Relaxed structures: CuV2S4

Biaxial strain was applied to CuV2S4 in the (110) plane. Positive strain is tensile. Indices refer to the conventional cell of the ordered crystal (Fd-3m). The atoms and the rest of the lattice relaxed, so that the only stress is the imposed one.

CuV2S4 (Fd-3m), spin-polarized, unstable to distortion according to a learned potential, relaxed in PBEsol (VASP):
{"group": "Fd-3m", "origin": 2, "cell": {"a": 9.706}, "sites": [["Cu", "8b", 0.125, 0.125, 0.625], ["S", "32e", 0.0055, 0.0055, 0.2445], ["V", "16c", 0, 0, 0]]}

CuV2S4 (Fd-3m), -1% biaxial strain in the (110) plane, spin-polarized, relaxed in PBEsol (VASP):
{"group": "Imma", "cell": {"a": 6.795, "b": 6.964, "c": 9.609}, "sites": [["Cu", "4e", 0, 0.25, 0.3725], ["S", "8h", 0, 0.0123, 0.7535], ["S", "8i", 0.2369, 0.25, 0.9961], ["V", "4a", 0, 0, 0], ["V", "4d", 0.25, 0.25, 0.75]]}

CuV2S4 (Fd-3m), -3% biaxial strain in the (110) plane, other dimensions held, spin-polarized, relaxed in PBEsol (VASP) (doubtful):
{"group": "Imma", "cell": {"a": 6.657, "b": 6.863, "c": 9.415}, "sites": [["Cu", "4e", 0, 0.25, 0.3702], ["S", "8h", 0, 0.0121, 0.7523], ["S", "8i", 0.2387, 0.25, 0.9977], ["V", "4a", 0, 0, 0], ["V", "4d", 0.25, 0.25, 0.75]]}
